Trigonal B4PAs2Sb from first principles

B4PAs2Sb was modelled from Al4PAs2Sb (R3m; itself made from AlSb by substitution) by replacing Al by B.

PBEsol: plane-wave DFT (VASP), gave the structure
PET-MAD-S 1.6: machine-learned potential, relaxed for itself
r2SCAN: meta-GGA DFT (VASP), at the PBEsol geometry

Computing times, on virtual CPUs of a shared server
Method | k-points | One run
PBEsol (VASP) | 8×8×8 | 65 s on 1 CPU
r2SCAN (VASP) | 8×8×8 | 3.5 min on 1 CPU
PET-MAD-S 1.6 | n/a | under 1 s on 1 CPU
One run is the wall time to compute the 8-atom cell from scratch, at fixed geometry with those k-points, plus any analysis of its bands, orbitals and charges, which differs between methods.

The formation energy's elemental references include orthorhombic P.

{"space_group": "R3m (No. 160, hexagonal axes)", "abc_angstrom": [3.42, 3.42, 33.569], "angles": [90, 90, 120], "sites": [["B", "3a", 0, 0, 0.9964], ["B", "3a", 0, 0, 0.7444], ["B", "3a", 0, 0, 0.5048], ["B", "3a", 0, 0, 0.2536], ["P", "3a", 0, 0, 0.9384], ["As", "3a", 0, 0, 0.6837], ["As", "3a", 0, 0, 0.1916], ["Sb", "3a", 0, 0, 0.4371]]}

At 0 K, PET-MAD-S 1.6 finds no imaginary vibration in a supercell of 32 atoms. In PBEsol it is unstable against its elements.

Property | Method and value
Band gap (eV) | PBEsol gives 0.34, r2SCAN gives 0.56
Formation energy (eV/atom) | PBEsol gives 0.059, PET-MAD-S 1.6 gives −0.020
Volume per atom (Å³) | PBEsol gives 14.17, PET-MAD-S 1.6 gives 14.26
Bulk modulus (GPa) | PET-MAD-S 1.6 gives 134
Harmonic-mean electron mass (m_e) | PBEsol gives 0.321
Harmonic-mean hole mass (m_e) | PBEsol gives 0.27

In PBEsol the gap is indirect; the valence edge is mainly B p and Sb p.